Ti2AuNi3Al2 (P-4m2)

This crystal was built from Ti2PdNi3Al2 (P-4m2) by replacing Pd by Au.

We optimised the atoms and lattice with plane-wave r2SCAN in our DFT code, keeping the symmetry. For comparison we relaxed it with the hybrid HSE06 (our DFT code), the machine-learned potential MACE-MPA-0 and LDA (VASP).

Computing times, on virtual CPUs of a shared AMD EPYC server
Method | k-points | One run
r2SCAN (our DFT code) | 9×9×6 | 77 s on 1 CPU
LDA (VASP) | 9×9×6 | not given
r2SCAN-L (VASP) | 9×9×6 | not given
r2SCAN+rVV10 (our DFT code) | 9×9×6 | 55 s on 1 CPU
HSE06 (our DFT code) | 7×7×5 | 2.2 min on 4 CPUs
MACE-MPA-0 | n/a | under 1 s on 1 CPU
One run is the wall time to compute the 8-atom cell from scratch, at fixed geometry with those k-points, plus any analysis of its bands, orbitals and charges, which differs between methods.

The properties listed below are for a state with no moment on Ni. HSE06 tends to make a metal's bands too wide and its moments too large, so a GGA is often nearer to measurement. The density of states is a broadened average over interpolated bands, and can be 20% or more from the value at the Fermi level itself.

The crystal is tetragonal (P-4m2). Its primitive cell in JSON:
{"lattice_angstrom": [[4.167, 0.0, 0.0], [0.0, 4.167, 0.0], [0.0, 0.0, 6.2297]], "species": ["Al", "Al", "Ti", "Ti", "Ni", "Ni", "Ni", "Au"], "fractional": [[0.0, 0.5, 0.7628], [0.5, 0.0, 0.2372], [0.0, 0.5, 0.2291], [0.5, 0.0, 0.7709], [0.0, 0.0, 0.0], [0.5, 0.5, 0.0], [0.5, 0.5, 0.5], [0.0, 0.0, 0.5]]}

At 0 K, PBEsol in our DFT code finds an imaginary vibration in a supercell of 144 atoms, which may only come from too few k-points.

Property | r2SCAN | HSE06 | MACE-MPA-0 | LDA
Formation energy (eV/atom) | −0.561 | −0.557 | −0.551 | −0.589
Volume per atom (Å³) | 13.52 | 13.50 | 13.70 | 13.03
Bulk modulus (GPa) | n/a | n/a | 154 | n/a
Density of states at E_F (states/eV per atom) | 0.76 | 0.59 | n/a | 0.78
Highest phonon at Γ (cm⁻¹) | n/a | 327 | 295 | n/a

It has no band gap in r2SCAN, and the states at the Fermi level are mainly Ti d and Ni d. It has none in HSE06 either.